Crystal record: In3SbPAs (P3m1)

This crystal was built from In3P2As (P3m1; itself made from InP by substitution) by replacing 50% of the P by Sb in an ordered pattern.

PBE: plane-wave DFT (VASP), gave the structure
PET-OMAD-S+D3(BJ): machine-learned potential, relaxed for itself

Computing times, on virtual CPUs of a shared server
Method | k-points | One run
PBE (VASP) | 7×7×3 | not given
SCAN (GPAW) | 7×7×3 | 5.6 min on 2 CPUs
HSE06 (PySCF) | 4×4×1 | not given
PET-OMAD-S+D3(BJ) | n/a | under 1 s on 1 CPU
One run is the wall time to compute the 6-atom cell from scratch, at fixed geometry with those k-points, plus any analysis of its bands, orbitals and charges, which differs between methods.

The formation energy's elemental references include orthorhombic P.

The crystal is trigonal (P3m1). Its primitive cell in POSCAR format:
In3SbPAs
1.0
4.426 0 0
-2.213 3.833 0
0 0 10.8723
Sb P As In
1 1 1 3
Direct
0.6667 0.3333 0.416
0.3333 0.6667 0.0763
0 0 0.7591
0 0 0.0061
0.6667 0.3333 0.6791
0.3333 0.6667 0.3134

Formation energy (eV/atom): PBE gives −0.159, PET-OMAD-S+D3(BJ) gives −0.055
Volume per atom (Å³): PBE gives 30.74, PET-OMAD-S+D3(BJ) gives 28.29
Bulk modulus (GPa): PBE gives 46, PET-OMAD-S+D3(BJ) gives 55

It has no band gap in PBE.

At 0 K, PET-OMAD-S+D3(BJ) finds no imaginary vibration in a supercell of 24 atoms.